Trigonal SrNi2Mn2O8 from first principles

The starting structure is that of BaNi2V2O8 (R-3), with V replaced by Mn, and Ba replaced by Sr.

Method
VASP relaxed the atoms and the lattice in PBE+U, with PBE PAW potentials (O, Mn_pv, Ni_pv, Sr_sv), a 520 eV cutoff, Gaussian smearing of 0.05 eV, U = 3.9 eV on Mn d, U = 6.2 eV on Ni d and 5×5×5 k-points along the computed cell's own vectors. r2SCAN was run once at that geometry, with no U, from the same starting spins. The spins are collinear and spin–orbit coupling is left out, so no moment has an orbital part. An atom's moment is the part within a sphere round it, so the atoms' moments needn't add up to the cell's. In a test, such moments on V to Ni lay typically 0.2 to 0.4 μB from measured ordered moments. In a test, a search of spin orders like the one below ended with antiparallel spins for three in four known antiferromagnets, and with parallel ones for seven in eight ferromagnets.

Computing times, on virtual CPUs of a shared server
Method | k-points | Work | Runs | Total CPU time
PBE+U (VASP) | 5×5×5 | 1 cell of 26 atoms, relaxed | 14 | 9.5 h
r2SCAN (VASP) | 5×5×5 | 1 cell of 26 atoms, fixed geometry | 1 | 2.1 h
A total includes any relaxation, mostly from another method's geometry, and further runs for band edges, spin states, other properties or references, whose cells and meshes can differ.

The PBE+U formation energy is against the pure elements, each relaxed by the same method but with no U on Mn or Ni. It includes the fitted corrections of Wang et al. (2021) that the Materials Project uses: −0.687 eV for each O, −1.668 eV for each Mn and −2.541 eV for each Ni. In a test on known compounds, such values lay typically 0.05 eV per atom from measured enthalpies, and over 0.18 in one case of ten. It doesn't show whether the crystal is stable against other compounds.

Structure
The crystal is trigonal (R-3). Its 26-atom cell in fractional coordinates:
a, b, c = 5.006, 5.006, 14.684 Å; α, β, γ = 80.19°, 99.81°, 120°
O 0.6718 0.3282 0.0155
O 0.8282 0.1718 0.4845
O 0.7384 0.9553 0.166
O 0.383 0.2616 0.166
O 0.0447 0.617 0.166
O 0.7616 0.5447 0.334
O 0.117 0.2384 0.334
O 0.4553 0.883 0.334
O 0.1718 0.8282 0.5155
O 0.3282 0.6718 0.9845
O 0.2384 0.4553 0.666
O 0.883 0.7616 0.666
O 0.5447 0.117 0.666
O 0.2616 0.0447 0.834
O 0.617 0.7384 0.834
O 0.9553 0.383 0.834
Mn 0.71 0.29 0.13
Mn 0.79 0.21 0.37
Mn 0.21 0.79 0.63
Mn 0.29 0.71 0.87
Ni 0.4144 0.5856 0.2432
Ni 0.0856 0.9144 0.2568
Ni 0.9144 0.0856 0.7432
Ni 0.5856 0.4144 0.7568
Sr 0 0 0
Sr 0.5 0.5 0.5

Spin moments in μB, in the same order of atoms:
PBE+U: −0.03 −0.03 −0.04 −0.04 −0.04 −0.04 −0.04 −0.04 0.03 0.03 0.04 0.04 0.04 0.04 0.04 0.04 1.85 1.85 −1.85 −1.85 −1.74 −1.74 1.74 1.74 0.00 0.00
r2SCAN: 0.02 0.02 −0.04 −0.04 −0.04 −0.04 −0.04 −0.04 −0.02 −0.02 0.04 0.04 0.04 0.04 0.04 0.04 1.63 1.63 −1.63 −1.63 −1.57 −1.57 1.57 1.57 0.00 0.00

Results
Net spin moment of the 26-atom cell: PBE+U gives 0.00 μB, r2SCAN gives 0.00 μB
Formation energy: PBE+U gives −1.685 eV/atom
Volume: PBE+U gives 12.02 Å³ per atom

In PBE+U the state given has antiparallel spins that cancel, and a gap at the computed k-points. Its spins started with sizes of 5 μB on Mn and 1 μB on Ni. The cell was doubled to hold this order. The crystal was first relaxed from a start with parallel spins, and two other patterns of signs were then tried at that geometry. The lower lay 46 meV per atom of Mn or Ni below the first state, so it was relaxed in its turn and is the one given. The first had parallel spins, with a net moment of 16.00 μB for this cell. An order that wasn't tried may lie lower. The relaxation kept the symmetry of the atoms and their starting spins. Any distortions of under 0.02 Å were then averaged out.